Relaxed structures: ZnPtF6

In ZnPtF6, one Zn atom in 4 was replaced by Mn or Sb. All runs used one cell of 32 atoms, in which the atoms and the lattice relaxed.

ZnPtF6 (R-3), relaxed in PBEsol (Quantum ESPRESSO):
{"group": "R-3", "cell": {"a": 5.002, "c": 13.736}, "sites": [["F", "18f", 0.0092, 0.6514, 0.749], ["Pt", "3a", 0, 0, 0], ["Zn", "3b", 0, 0, 0.5]]}

Mn substituting for Zn in ZnPtF6 (R-3), 1 in 4, spin-polarized, relaxed in PBEsol (Quantum ESPRESSO):
{"group": "R-3", "cell": {"a": 10.09, "c": 13.784}, "sites": [["F", "18f", 0.0038, 0.8225, 0.2513], ["F", "18f", 0.0052, 0.3235, 0.2503], ["F", "18f", 0.0103, 0.8482, 0.9179], ["F", "18f", 0.015, 0.169, 0.4161], ["Mn", "3b", 0, 0, 0.5], ["Pt", "3a", 0, 0, 0], ["Pt", "9e", 0, 0.5, 0], ["Zn", "9d", 0, 0.5, 0.5]]}

Sb substituting for Zn in ZnPtF6 (R-3), 1 in 4, spin-polarized, relaxed in PBEsol (Quantum ESPRESSO):
{"group": "R-3", "cell": {"a": 10.161, "c": 14.085}, "sites": [["F", "18f", 0.0025, 0.8181, 0.2518], ["F", "18f", 0.0046, 0.8312, 0.5909], ["F", "18f", 0.0078, 0.3549, 0.9109], ["F", "18f", 0.0177, 0.8535, 0.9194], ["Pt", "3a", 0, 0, 0], ["Pt", "9e", 0, 0.5, 0], ["Sb", "3b", 0, 0, 0.5], ["Zn", "9d", 0, 0.5, 0.5]]}
